Monoclinic SrZrTi2O7 from first principles

SrZrTi2O7 was modelled from CaZrTi2O7 (C2) by replacing Ca by Sr.

We optimised the atoms and lattice with plane-wave HSE06 in VASP, keeping the symmetry. For comparison we relaxed it with r2SCAN (VASP) and the machine-learned potential MACE-MPA-0+D3(BJ).

Computing times, on virtual CPUs of a shared Intel Xeon server
Method | k-points | One run
HSE06 (VASP) | 3×3×3 | 5.6 min on 16 CPUs
r2SCAN (VASP) | 5×5×5 | 5 min on 2 CPUs
r2SCAN-L (VASP) | 5×5×5 | 2.7 min on 2 CPUs
revTPSS (VASP) | 5×5×5 | 3 min on 4 CPUs
B1WC (VASP) | 3×3×3 | 3.6 min on 16 CPUs
HSE06+BSE (VASP) | 4×4×4 | 13 min on 16 CPUs
MACE-MPA-0+D3(BJ) | n/a | under 1 s on 1 CPU
One run is the wall time to compute the 11-atom cell from scratch, at fixed geometry with those k-points, plus any analysis of its bands, orbitals and charges, which differs between methods. Semilocal runs correct the energies, forces and stresses of HSE06 (VASP) for a coarse k-mesh, and a single run's time leaves them out. The time of a method with +BSE in its name includes its semilocal bands and screening, but not the run whose gap it borrows.

The HSE06 k-mesh is coarse, which can put its gap about 0.05 eV off.

data_SrZrTi2O7
_symmetry_space_group_name_H-M 'C2'
_symmetry_Int_Tables_number 5
_cell_length_a 7.288
_cell_length_b 8.998
_cell_length_c 5.024
_cell_angle_alpha 90
_cell_angle_beta 100.92
_cell_angle_gamma 90
loop_
_atom_site_label
_atom_site_fract_x
_atom_site_fract_y
_atom_site_fract_z
O1 0 0.2202 0.5
O2 0.1105 0.7915 0.2669
O3 0.1803 0.4603 0.2287
O4 0.28 0.1446 0.2035
Sr1 0 0.011 0
Ti1 0.2217 0.2882 0.4217
Zr1 0 0.6116 0

Sr has 4 O at 2.42 to 2.44 Å; Zr has 6 O at 2.08 to 2.16 Å; Ti has 4 O at 1.79 to 1.84 Å.

At 0 K, MACE-MPA-0+D3(BJ) finds no imaginary vibration in a supercell of 22 atoms.

Property | Method and value
Band gap (eV) | HSE06 gives 5.65, r2SCAN gives 4.38
Formation energy (eV/atom) | HSE06 gives −3.354, r2SCAN gives −3.467, MACE-MPA-0+D3(BJ) gives −3.325
Volume per atom (Å³) | HSE06 gives 14.70, r2SCAN gives 14.73, MACE-MPA-0+D3(BJ) gives 15.00
Bulk modulus (GPa) | MACE-MPA-0+D3(BJ) gives 97
Harmonic-mean electron mass (m_e) | HSE06 gives 1.738, r2SCAN gives 1.960
Harmonic-mean hole mass (m_e) | r2SCAN gives 3.19

In HSE06 the gap is nearly direct. Excitons were added by the Bethe-Salpeter equation (HSE06+BSE, in VASP), on PBEsol bands moved rigidly to the gap of HSE06. In tests, such excitons' binding energies lay up to 35% above those of published calculations. The ions are held still. In a polar crystal their screening weakens the real binding, at times severalfold if it is well under 1 eV. The equation's k-mesh and limited bands can put its refractive index 5% off, or 10% near the absorption edge. HSE06's gap is often 1 to 3 eV too narrow in a wide-gap crystal, and about 1 eV in a thin film, which puts the excitons too low by as much, and an index up to 15% too high. In HSE06+BSE, the lowest direct exciton's binding energy is 1.08 eV, the lowest bright exciton's energy is 4.74 eV and the mean refractive index at 589 nm is 2.12. The binding energy counts from the smallest direct gap, and that exciton is dark or weak.